Tetragonal Mo2AlRh from first principles

This crystal was derived from Mo2IrRh (I4/mmm) by replacing Ir by Al.

Method
r2SCAN: meta-GGA DFT (our DFT code), gave the structure
HSE06: hybrid DFT (our DFT code), relaxed for itself

Computing times, on virtual CPUs of a shared AMD EPYC server
Method | k-points | One run
r2SCAN (our DFT code) | 14×14×14 | 30 s on 1 CPU
r2SCAN+rVV10 (our DFT code) | 14×14×14 | 22 s on 1 CPU
HSE06 (our DFT code) | 11×11×11 | 22 s on 8 CPUs
One run is the wall time to compute the 4-atom cell from scratch, at fixed geometry with those k-points, plus any analysis of its bands, orbitals and charges, which differs between methods.

The plasma energy is the unscreened one, from the bands' slopes on the Fermi surface, which was sampled on a fine grid of its own, and not on the k-mesh. It is not the plasmon's energy, which is shifted by transitions between bands. Among metals that have been measured, Drude fits to optical data mostly come within 10% of such values for simple and noble metals. They are up to about 40% lower for transition metals and their compounds, and lower still for strongly correlated ones. The mean over directions is a root mean square. The product ρλ of resistivity and mean free path follows from the Fermi surface alone, which was sampled on a fine grid of its own, and not on the k-mesh. It assumes one mean free path λ for all electrons, and gives neither ρ nor λ by itself. The smaller it is, the less resistivity a thin film's or wire's surfaces add. As a guide to real films it is rough: among metals that have been measured, fits to resistivity against thickness match it for some, and are larger for most, at times tenfold. The mean over directions is a harmonic one. HSE06 tends to make a metal's bands too wide and its moments too large, so a GGA is often nearer to measurement.

Structure
{"space_group": "I4/mmm (No. 139)", "abc_angstrom": [3.656, 3.656, 8.771], "angles": [90, 90, 90], "sites": [["Mo", "4d", 0, 0.5, 0.25], ["Rh", "2a", 0, 0, 0], ["Al", "2b", 0, 0, 0.5]]}

Properties
Formation energy (eV/atom): r2SCAN gives −0.340, HSE06 gives −0.387
Volume per atom (Å³): r2SCAN gives 14.66, HSE06 gives 14.46
Drude plasma energy (mean over directions), in eV: r2SCAN gives 6.28
Resistivity times mean free path, ρλ (mean over directions), in 10⁻¹⁶ Ω m²: r2SCAN gives 8.43

It has no band gap in r2SCAN, and the states at the Fermi level are mainly Mo d and Rh d. It has none in HSE06 either.

Stability
At 0 K, PBEsol in our DFT code finds it unstable against strain, though PBEsol in the program VASP finds no imaginary vibration at the zone centre.